Crystal record: LiLu4GaS8 (F-43m)

LiLu4GaS8 was built from LiLu4AlSe8 (F-43m; itself made from Lu2CdS4 by substitution) by replacing Se by S, then replacing Al by Ga.

How was it computed?
The geometry is from PBEsol (GPAW, 550 eV cutoff) under symmetry constraints. Single-point runs followed with LAK (VASP). Values from the machine-learned potential PET-OMat-S follow a separate relaxation.

Computing times, on virtual CPUs of a shared server
Method | k-points | One run
PBEsol (GPAW) | 5×5×5 | 5.8 min on 2 CPUs
LAK (VASP) | 5×5×5 | not given
PET-OMat-S | n/a | under 1 s on 1 CPU
One run is the wall time to compute the 14-atom cell from scratch, at fixed geometry with those k-points, plus any analysis of its bands, orbitals and charges, which differs between methods.

The formation energy's elemental references include the S8 molecule.

Where are the atoms?
data_LiLu4GaS8
_symmetry_space_group_name_H-M 'F-43m'
_symmetry_Int_Tables_number 216
_cell_length_a 10.755
_cell_length_b 10.755
_cell_length_c 10.755
_cell_angle_alpha 90
_cell_angle_beta 90
_cell_angle_gamma 90
loop_
_atom_site_label
_atom_site_fract_x
_atom_site_fract_y
_atom_site_fract_z
Li1 0.25 0.25 0.25
Ga1 0 0 0
S1 0.1264 0.1264 0.8736
S2 0.1201 0.1201 0.3799
Lu1 0.1203 0.1203 0.6203

Li has 4 S at 2.42 Å; Lu has 6 S at 2.59 to 2.73 Å; Ga has 4 S at 2.35 Å.

What is known of its stability?
At 0 K, PET-OMat-S finds no imaginary vibration at the zone centre.

What does the calculation predict?
Band gap (eV): PBEsol gives 0.38, LAK gives 1.31
Formation energy (eV/atom): PBEsol gives −1.730, PET-OMat-S gives −1.734
Volume per atom (Å³): PBEsol gives 22.21, PET-OMat-S gives 23.04
Bulk modulus (GPa): PET-OMat-S gives 56
Harmonic-mean electron mass (m_e): PBEsol gives 0.250, LAK gives 0.336
Harmonic-mean hole mass (m_e): PBEsol gives 0.46, LAK gives 0.61

In PBEsol the gap is direct; the valence edge is mainly S p. In VASP, PBEsol gives a band gap of 0.52 eV.